Computed properties of Nb2Bi (I4/mmm)

Nb2Bi was modelled from Ti2Bi (I4/mmm) by replacing Ti by Nb.

We optimised the atoms and lattice with plane-wave r2SCAN in VASP, keeping the symmetry. We then ran the hybrid HSE06 (VASP) on the result. For comparison we relaxed it with PBEsol (GPAW) and the machine-learned potential PET-OMat-S.

Computing times, on virtual CPUs of a shared Intel Xeon server
Method | k-points | One run
r2SCAN (VASP) | 10×10×10 | not given
r2SCAN (GPAW) | 10×10×10 | 7.7 min on 8 CPUs
PBEsol (GPAW) | 10×10×10 | 2.2 min on 8 CPUs
mTASK (VASP) | 10×10×10 | not given
HSE06 (VASP) | 8×8×8 | not given
PET-OMat-S | n/a | under 1 s on 1 CPU
PBEsol+DMFT (w2dynamics) | 8×8×8 | not given
One run is the wall time to compute the 6-atom cell from scratch, at fixed geometry with those k-points, plus any analysis of its bands, orbitals and charges, which differs between methods. HSE06 (VASP) takes its exact exchange from every second k-point along each axis. DMFT's k-points and times are for primitive cells, which can have fewer atoms, and one run covers its bands and all the iterations of its loop.

HSE06 tends to make a metal's bands too wide and its moments too large, so a GGA is often nearer to measurement. The density of states is a broadened average over interpolated bands, and can be 20% or more from the value at the Fermi level itself.

Formation energy (eV/atom): r2SCAN gives 0.048, PBEsol gives 0.081, PET-OMat-S gives 0.127
Volume per atom (Å³): r2SCAN gives 22.39, PBEsol gives 21.54, PET-OMat-S gives 22.49
Bulk modulus (GPa): PET-OMat-S gives 90
Density of states at E_F (states/eV per atom): r2SCAN gives 0.47, HSE06 gives 0.30, PBEsol gives 0.57

It has no band gap in r2SCAN, and the states at the Fermi level are mainly Nb d. It has none in HSE06 either. Dynamical mean-field theory (PBEsol+DMFT in w2dynamics; U = 3 eV and J = 0.48 eV on Nb d) describes the paramagnet at 600 K. Such results depend on U and J. The paramagnet is a Fermi liquid. It has a mass enhancement of 1.1 and no large unscreened d moment.

At 0 K, PET-OMat-S finds no imaginary vibration in a supercell of 24 atoms. In r2SCAN it is unstable against its elements.

data_Nb2Bi
_symmetry_space_group_name_H-M 'I4/mmm'
_symmetry_Int_Tables_number 139
_cell_length_a 4.449
_cell_length_b 4.449
_cell_length_c 13.572
_cell_angle_alpha 90
_cell_angle_beta 90
_cell_angle_gamma 90
loop_
_atom_site_label
_atom_site_fract_x
_atom_site_fract_y
_atom_site_fract_z
Nb1 0 0.5 0
Nb2 0 0 0.122
Bi1 0 0 0.3485